Relaxed structures: Cu3SbSe4

One point defect at a time was put into Cu3SbSe4: Sb-on-Cu antisite (site 1 of 2); Cu-on-Sb antisite. The perfect cell has 32 atoms. Its lattice was held, and the atoms relaxed.

A neutral Sb-on-Cu antisite (site 1 of 2) in Cu3SbSe4 (I-42m), 32-atom cell, relaxed in r2SCAN:
{"group": "I-4", "cell": {"a": 8.009, "c": 22.583}, "sites": [["Cu", "2a", 0, 0, 0], ["Cu", "2b", 0, 0, 0.5], ["Cu", "2c", 0, 0.5, 0.25], ["Cu", "4e", 0, 0, 0.2445], ["Cu", "4f", 0, 0.5, 0.5029], ["Cu", "8g", 0.2361, 0.745, 0.1153], ["Sb", "2d", 0, 0.5, 0.75], ["Sb", "8g", 0.2384, 0.2505, 0.127], ["Se", "8g", 0.0042, 0.2531, 0.4452], ["Se", "8g", 0.0106, 0.2477, 0.9426], ["Se", "8g", 0.035, 0.7462, 0.1918], ["Se", "8g", 0.0368, 0.7845, 0.6827]]}

A neutral Sb-on-Cu antisite (site 1 of 2) in Cu3SbSe4 (I-42m), 32-atom cell, relaxed in PBEsol:
{"group": "I-4", "cell": {"a": 7.957, "c": 22.367}, "sites": [["Cu", "2a", 0, 0, 0], ["Cu", "2b", 0, 0, 0.5], ["Cu", "2c", 0, 0.5, 0.25], ["Cu", "4e", 0, 0, 0.2394], ["Cu", "4f", 0, 0.5, 0.5024], ["Cu", "8g", 0.2447, 0.748, 0.1313], ["Sb", "2d", 0, 0.5, 0.75], ["Sb", "8g", 0.2393, 0.2539, 0.1098], ["Se", "8g", 0.0019, 0.7427, 0.1904], ["Se", "8g", 0.0021, 0.7902, 0.684], ["Se", "8g", 0.0456, 0.2487, 0.9431], ["Se", "8g", 0.0459, 0.2524, 0.446]]}

A neutral Cu-on-Sb antisite in Cu3SbSe4 (I-42m), 32-atom cell, relaxed in r2SCAN:
{"group": "I-4m2", "cell": {"a": 8.009, "c": 22.583}, "sites": [["Cu", "2a", 0, 0, 0], ["Cu", "4e", 0, 0, 0.2508], ["Cu", "4f", 0, 0.5, 0.5047], ["Cu", "16j", 0.2409, 0.2501, 0.8784], ["Sb", "2b", 0, 0, 0.5], ["Sb", "2c", 0, 0.5, 0.25], ["Sb", "2d", 0, 0.5, 0.75], ["Se", "8i", 0, 0.2332, 0.182], ["Se", "8i", 0, 0.235, 0.6815], ["Se", "8i", 0, 0.2472, 0.9398], ["Se", "8i", 0, 0.2678, 0.4341]]}

A neutral Cu-on-Sb antisite in Cu3SbSe4 (I-42m), 32-atom cell, relaxed in PBEsol:
{"group": "I-4m2", "cell": {"a": 7.957, "c": 22.367}, "sites": [["Cu", "2a", 0, 0, 0], ["Cu", "4e", 0, 0, 0.2512], ["Cu", "4f", 0, 0.5, 0.5047], ["Cu", "16j", 0.242, 0.2498, 0.8783], ["Sb", "2b", 0, 0, 0.5], ["Sb", "2c", 0, 0.5, 0.25], ["Sb", "2d", 0, 0.5, 0.75], ["Se", "8i", 0, 0.2294, 0.1814], ["Se", "8i", 0, 0.2317, 0.6802], ["Se", "8i", 0, 0.247, 0.9397], ["Se", "8i", 0, 0.2723, 0.4335]]}
